Relaxed structures: CdZnSSe

Hydrostatic pressure was applied to CdZnSSe. The atoms and the lattice relaxed at each pressure.

CdZnSSe (Pmm2), relaxed in PBEsol (VASP):
{"group": "Pmm2", "cell": {"a": 4.003, "b": 4.054, "c": 5.787}, "sites": [["Cd", "1a", 0, 0, 0.9863], ["S", "1b", 0, 0.5, 0.7265], ["Se", "1c", 0.5, 0, 0.2758], ["Zn", "1d", 0.5, 0.5, 0.5115]]}

CdZnSSe (Pmm2), relaxed in PBE+D3(BJ) (CP2K):
{"group": "Pmm2", "cell": {"a": 4.027, "b": 4.078, "c": 5.825}, "sites": [["Cd", "1a", 0, 0, 0.986], ["S", "1b", 0, 0.5, 0.7264], ["Se", "1c", 0.5, 0, 0.2755], ["Zn", "1d", 0.5, 0.5, 0.512]]}

CdZnSSe (Pmm2), at 0.5 GPa, relaxed in PBEsol (VASP):
{"group": "Pmm2", "cell": {"a": 3.991, "b": 4.044, "c": 5.774}, "sites": [["Cd", "1a", 0, 0, 0.9862], ["S", "1b", 0, 0.5, 0.7264], ["Se", "1c", 0.5, 0, 0.2759], ["Zn", "1d", 0.5, 0.5, 0.5115]]}

CdZnSSe (Pmm2), at 0.5 GPa, relaxed in PBE+D3(BJ) (CP2K):
{"group": "Pmm2", "cell": {"a": 4.014, "b": 4.067, "c": 5.811}, "sites": [["Cd", "1a", 0, 0, 0.986], ["S", "1b", 0, 0.5, 0.7264], ["Se", "1c", 0.5, 0, 0.2756], ["Zn", "1d", 0.5, 0.5, 0.512]]}

CdZnSSe (Pmm2), at 1 GPa, relaxed in PBEsol (VASP):
{"group": "Pmm2", "cell": {"a": 3.981, "b": 4.034, "c": 5.762}, "sites": [["Cd", "1a", 0, 0, 0.9861], ["S", "1b", 0, 0.5, 0.7264], ["Se", "1c", 0.5, 0, 0.276], ["Zn", "1d", 0.5, 0.5, 0.5116]]}

CdZnSSe (Pmm2), at 1 GPa, relaxed in PBE+D3(BJ) (CP2K):
{"group": "Pmm2", "cell": {"a": 4.001, "b": 4.056, "c": 5.803}, "sites": [["Cd", "1a", 0, 0, 0.9859], ["S", "1b", 0, 0.5, 0.7265], ["Se", "1c", 0.5, 0, 0.2758], ["Zn", "1d", 0.5, 0.5, 0.5118]]}

CdZnSSe (Pmm2), at 1.5 GPa, relaxed in PBEsol (VASP):
{"group": "Pmm2", "cell": {"a": 3.97, "b": 4.024, "c": 5.75}, "sites": [["Cd", "1a", 0, 0, 0.986], ["S", "1b", 0, 0.5, 0.7263], ["Se", "1c", 0.5, 0, 0.2761], ["Zn", "1d", 0.5, 0.5, 0.5116]]}

CdZnSSe (Pmm2), at 1.5 GPa, relaxed in PBE+D3(BJ) (CP2K):
{"group": "Pmm2", "cell": {"a": 3.99, "b": 4.045, "c": 5.791}, "sites": [["Cd", "1a", 0, 0, 0.9859], ["S", "1b", 0, 0.5, 0.7264], ["Se", "1c", 0.5, 0, 0.2759], ["Zn", "1d", 0.5, 0.5, 0.5118]]}
